Crystal record: HfAuF6 (R-3)

HfAuF6 was modelled from HfAgF6 (P-1) by replacing Ag by Au.

Method
VASP relaxed the cell in r2SCAN, with PBE PAW potentials (F, Hf_pv, Au), a 520 eV cutoff, Gaussian smearing of 0.1 eV. That geometry also served for RPA@r2SCAN (VASP). A copy was also relaxed with PBEsol (GPAW) and the machine-learned potential SevenNet-0.

Computing times, on virtual CPUs of a shared Intel Xeon server
Method | k-points | One run
r2SCAN (VASP) | 9×9×9 | not given
r2SCAN (GPAW) | 9×9×9 | 7.6 min on 8 CPUs
PBEsol (GPAW) | 9×9×9 | 3.1 min on 8 CPUs
TASK (VASP) | 9×9×9 | not given
RPA@r2SCAN (VASP) | n/a | not given
SevenNet-0 | n/a | under 1 s on 1 CPU
One run is the wall time to compute the 8-atom cell from scratch, at fixed geometry with those k-points, plus any analysis of its bands, orbitals and charges, which differs between methods. The RPA's time for a cell covers about twenty starts of its program, on the primitive cell and several k-meshes, which count as one run.

A machine-learned potential finds that this structure, once disturbed, distorts and gains at least 19 meV per atom. The RPA's numerical error is about 5 meV per atom in a crystal with a clear gap and 15 in one without, or at times three times that, so it doesn't resolve smaller differences. The density of states is a broadened average over interpolated bands, and can be 20% or more from the value at the Fermi level itself. A review of the runs doubts the density of states, as a missing or small moment may come from starting with too little spin, or none.

Structure
Trigonal, R-3 (No. 148, hexagonal axes), with a = 5.242 Å, c = 15.430 Å
F 18f (0.0319, 0.3522, 0.0910)
Au 3a (0, 0, 0)
Hf 3b (0, 0, 1/2)

Properties
Formation energy (eV/atom): r2SCAN gives −2.797, PBEsol gives −2.490, RPA@r2SCAN gives −2.601, SevenNet-0 gives −2.611
Volume per atom (Å³): r2SCAN gives 15.30, PBEsol gives 16.96, SevenNet-0 gives 17.02
Density of states at E_F (states/eV per atom): r2SCAN gives 0.99, PBEsol gives 0.89

It has no band gap in r2SCAN, and the states at the Fermi level are mainly Au d and F p. The hybrid HSE06 in the program VASP has no result, as it failed a test of convergence.

Stability
At 0 K, SevenNet-0 finds it unstable against strain.